Relaxed structures: NbTeSe

In a sheet of NbTeSe, every Nb atom was replaced by V, Ta or W. Each began in the structure of NbTeSe, and the atoms and the in-plane lattice relaxed within its symmetry.

A sheet of NbTeSe, relaxed in PBEsol (VASP):
3
Lattice="3.5368 0 0 -1.7684 3.0629 0 0 0 16.481" pbc="T T F"
Se 0 2.042 6.586
Nb 0 0 8.171
Te 0 2.042 10.087

A sheet of NbTeSe, relaxed in PBE (CP2K):
3
Lattice="3.6114 0 0 -1.8057 3.1276 0 0 0 16.481" pbc="T T F"
Se 0 2.085 6.587
Nb 0 0 8.165
Te 0 2.085 10.092

A sheet of VTeSe, spin-polarized, relaxed in LDA (GPAW):
3
Lattice="3.3664 0 0 -1.6832 2.9154 0 0 0 16.3319" pbc="T T F"
Se 0 1.944 6.529
V 0 0 7.994
Te 0 1.944 9.815

A sheet of VTeSe, spin-polarized, relaxed in PBE (CP2K):
3
Lattice="3.4974 0 0 -1.7487 3.0288 0 0 0 16.3319" pbc="T T F"
Se 0 2.019 6.499
V 0 0 7.995
Te 0 2.019 9.843

A sheet of TaTeSe, relaxed in LDA (GPAW):
3
Lattice="3.5009 0 0 -1.7504 3.0318 0 0 0 16.4619" pbc="T T F"
Se 0 2.021 6.501
Ta 0 0 8.069
Te 0 2.021 9.956

A sheet of TaTeSe, relaxed in PBE (CP2K):
3
Lattice="3.5997 0 0 -1.7999 3.1174 0 0 0 16.4619" pbc="T T F"
Se 0 2.078 6.482
Ta 0 0 8.065
Te 0 2.078 9.98

A sheet of WTeSe, relaxed in LDA (GPAW):
3
Lattice="3.3512 0 0 -1.6756 2.9022 0 0 0 16.4359" pbc="T T F"
Se 0 1.935 6.47
W 0 0 8.082
Te 0 1.935 9.936

A sheet of WTeSe, relaxed in SCAN (GPAW):
3
Lattice="3.3961 0 0 -1.6981 2.9411 0 0 0 16.4359" pbc="T T F"
Se 0 1.961 6.476
W 0 0 8.085
Te 0 1.961 9.929

A sheet of VTeSe, held on the lattice of NbTeSe, spin-polarized, relaxed in LDA (GPAW):
3
Lattice="3.4967 0 0 -1.7484 3.0283 0 0 0 16.481" pbc="T T F"
Se 0 2.019 6.745
V 0 0 8.156
Te 0 2.019 9.943

A sheet of VTeSe, held on the lattice of NbTeSe, spin-polarized, relaxed in PBE (CP2K):
3
Lattice="3.6114 0 0 -1.8057 3.1276 0 0 0 16.481" pbc="T T F"
Se 0 2.085 6.702
V 0 0 8.16
Te 0 2.085 9.982
